Relaxed structures: CaTlSbBr2Cl4

A uniaxial stress strained CaTlSbBr2Cl4 along [001]. Positive strain is tensile. Indices refer to the conventional cell of the ordered crystal (C2). On the hexagonal axes of the simpler crystal in which Br and Cl aren't told apart, [001] is of the type <0001>. The atoms and the rest of the lattice relaxed, so that the only stress is the imposed one.

CaTlSbBr2Cl4 (C2), -3% uniaxial strain along [001], relaxed in r2SCAN:
{"group": "C2", "cell": {"a": 7.256, "b": 12.374, "c": 6.741, "beta": 91.85}, "sites": [["Br", "4c", 0.1994, 0.8163, 0.7535], ["Ca", "2b", 0, 0.6624, 0.5], ["Cl", "4c", 0.1383, 0.4931, 0.7206], ["Cl", "4c", 0.1898, 0.1853, 0.7153], ["Sb", "2b", 0, 0.332, 0.5], ["Tl", "2a", 0, 0.0163, 0]]}

CaTlSbBr2Cl4 (C2), -3% uniaxial strain along [001], relaxed in PBEsol:
{"group": "C2", "cell": {"a": 7.162, "b": 12.31, "c": 6.639, "beta": 91.43}, "sites": [["Br", "4c", 0.1955, 0.8162, 0.7551], ["Ca", "2b", 0, 0.6617, 0.5], ["Cl", "4c", 0.139, 0.4939, 0.7224], ["Cl", "4c", 0.1875, 0.1858, 0.718], ["Sb", "2b", 0, 0.3324, 0.5], ["Tl", "2a", 0, 0.0141, 0]]}

CaTlSbBr2Cl4 (C2), -1.5% uniaxial strain along [001], relaxed in r2SCAN:
{"group": "C2", "cell": {"a": 7.231, "b": 12.322, "c": 6.846, "beta": 91.93}, "sites": [["Br", "4c", 0.1995, 0.8167, 0.7511], ["Ca", "2b", 0, 0.6625, 0.5], ["Cl", "4c", 0.1407, 0.493, 0.7171], ["Cl", "4c", 0.1898, 0.1848, 0.7135], ["Sb", "2b", 0, 0.3317, 0.5], ["Tl", "2a", 0, 0.0167, 0]]}

CaTlSbBr2Cl4 (C2), -1.5% uniaxial strain along [001], relaxed in PBEsol:
{"group": "C2", "cell": {"a": 7.142, "b": 12.251, "c": 6.742, "beta": 91.56}, "sites": [["Br", "4c", 0.196, 0.8168, 0.7526], ["Ca", "2b", 0, 0.662, 0.5], ["Cl", "4c", 0.1414, 0.4939, 0.719], ["Cl", "4c", 0.1879, 0.1851, 0.7162], ["Sb", "2b", 0, 0.3321, 0.5], ["Tl", "2a", 0, 0.0144, 0]]}

CaTlSbBr2Cl4 (C2), +1.5% uniaxial strain along [001], relaxed in r2SCAN:
{"group": "C2", "cell": {"a": 7.182, "b": 12.225, "c": 7.054, "beta": 92.11}, "sites": [["Br", "4c", 0.1994, 0.8179, 0.7457], ["Ca", "2b", 0, 0.6627, 0.5], ["Cl", "4c", 0.1456, 0.493, 0.7106], ["Cl", "4c", 0.1896, 0.1833, 0.7095], ["Sb", "2b", 0, 0.3313, 0.5], ["Tl", "2a", 0, 0.0175, 0]]}

CaTlSbBr2Cl4 (C2), +1.5% uniaxial strain along [001], relaxed in PBEsol:
{"group": "C2", "cell": {"a": 7.092, "b": 12.153, "c": 6.947, "beta": 91.73}, "sites": [["Br", "4c", 0.1956, 0.8182, 0.747], ["Ca", "2b", 0, 0.6621, 0.5], ["Cl", "4c", 0.1458, 0.4938, 0.713], ["Cl", "4c", 0.1875, 0.1836, 0.7121], ["Sb", "2b", 0, 0.3318, 0.5], ["Tl", "2a", 0, 0.0148, 0]]}

CaTlSbBr2Cl4 (C2), +3% uniaxial strain along [001], relaxed in r2SCAN:
{"group": "C2", "cell": {"a": 7.156, "b": 12.182, "c": 7.158, "beta": 92.2}, "sites": [["Br", "4c", 0.199, 0.8187, 0.7428], ["Ca", "2b", 0, 0.6628, 0.5], ["Cl", "4c", 0.1478, 0.4929, 0.7077], ["Cl", "4c", 0.1892, 0.1825, 0.7073], ["Sb", "2b", 0, 0.3311, 0.5], ["Tl", "2a", 0, 0.0178, 0]]}

CaTlSbBr2Cl4 (C2), +3% uniaxial strain along [001], relaxed in PBEsol:
{"group": "C2", "cell": {"a": 7.067, "b": 12.108, "c": 7.05, "beta": 91.81}, "sites": [["Br", "4c", 0.1951, 0.819, 0.744], ["Ca", "2b", 0, 0.6621, 0.5], ["Cl", "4c", 0.1478, 0.4938, 0.7102], ["Cl", "4c", 0.187, 0.1828, 0.7099], ["Sb", "2b", 0, 0.3316, 0.5], ["Tl", "2a", 0, 0.015, 0]]}

CaTlSbBr2Cl4 (C2), +3% uniaxial strain along [001], other dimensions held, relaxed in r2SCAN:
{"group": "C2", "cell": {"a": 7.209, "b": 12.268, "c": 7.158, "beta": 92.11}, "sites": [["Br", "4c", 0.1991, 0.8184, 0.7414], ["Ca", "2b", 0, 0.6625, 0.5], ["Cl", "4c", 0.1463, 0.4928, 0.7069], ["Cl", "4c", 0.1889, 0.1832, 0.7062], ["Sb", "2b", 0, 0.3313, 0.5], ["Tl", "2a", 0, 0.0175, 0]]}

CaTlSbBr2Cl4 (C2), +3% uniaxial strain along [001], other dimensions held, relaxed in PBEsol:
{"group": "C2", "cell": {"a": 7.117, "b": 12.201, "c": 7.05, "beta": 91.7}, "sites": [["Br", "4c", 0.1949, 0.8189, 0.7424], ["Ca", "2b", 0, 0.6619, 0.5], ["Cl", "4c", 0.1463, 0.4937, 0.7094], ["Cl", "4c", 0.1864, 0.1835, 0.7084], ["Sb", "2b", 0, 0.3318, 0.5], ["Tl", "2a", 0, 0.0142, 0]]}
